Computed properties of HfGe2SiO8 (Pmmn)

This crystal was built from Sn3SiO8 (Imm2; itself made from SnO2 by substitution) by replacing 33.3% of the Sn by Hf in an ordered pattern, then rearranging the Si and Sn atoms into a pattern of space group Pmmn, then replacing Sn by Ge.

We optimised the atoms and lattice with plane-wave r2SCAN in VASP, keeping the symmetry. We then ran the hybrid HSE06 (VASP) on the result. For comparison we relaxed it with PBEsol (GPAW).

Computing times, on virtual CPUs of a shared Intel Xeon server
Method | k-points | One run
r2SCAN (VASP) | 3×3×3 | not given
PBEsol (GPAW) | 3×3×3 | 2.8 min on 6 CPUs
TPSS (VASP) | 3×3×3 | not given
HSE06 (VASP) | 2×2×2 | not given
One run is the wall time to compute the 24-atom cell from scratch, at fixed geometry with those k-points, plus any analysis of its bands, orbitals and charges, which differs between methods.

Optical values are for the mean permittivity over polarisations, from direct transitions, broadened by 0.1 eV or more, and lack excitons, local fields and phonons. They have a k-mesh of their own (6×6×6), which can leave them a few per cent off. For HSE06 they come from the transitions of r2SCAN, all moved by the difference between the direct gaps, which can jump by a few tenths of an eV where that gap changes its k-point or its bands. The onset of absorption is not the band gap. In tests on known crystals, it was typically 23% too low in PBEsol and 8% too low in r2SCAN, but 9% too high with the hybrid HSE06. In tests on transparent crystals, the index at 589 nm was typically 11% too high in PBEsol and 6% too high in r2SCAN, and 3 or 4% off with the hybrid HSE06.

The crystal is orthorhombic, Pmmn (No. 59, origin choice 1), with a = 6.242 Å, b = 6.400 Å, c = 5.857 Å. Its sites are O 4f (0.201, 0, 0.479), 4f (0.211, 0, 0.014), 4e (0, 0.317, 0.764), 4e (0, 0.315, 0.239); Ge 2a (0, 0, 0.243), 2b (1/2, 0, 0.495); Hf 2a (0, 0, 0.752); Si 2b (1/2, 0, 0.007). Hf has 6 O at 2.02 to 2.03 Å; Si has 6 O at 1.78 to 1.87 Å; Ge has 6 O at 1.87 to 2.01 Å.

Band gap (eV): r2SCAN gives 2.75, HSE06 gives 3.95, PBEsol gives 1.84
Formation energy (eV/atom): r2SCAN gives −2.523, PBEsol gives −2.332
Volume per atom (Å³): r2SCAN gives 9.75, PBEsol gives 9.91
Onset of strong absorption (10 per μm), in eV: r2SCAN gives 5.05, HSE06 gives 5.92, PBEsol gives 4.22
Reflectance at 589 nm (%): r2SCAN gives 11.6, HSE06 gives 10.1, PBEsol gives 13.8
Refractive index at 589 nm: r2SCAN gives 2.03, HSE06 gives 1.93, PBEsol gives 2.18

In r2SCAN the gap is direct; the valence edge is mainly O p; the conduction edge is mainly Ge s and O s.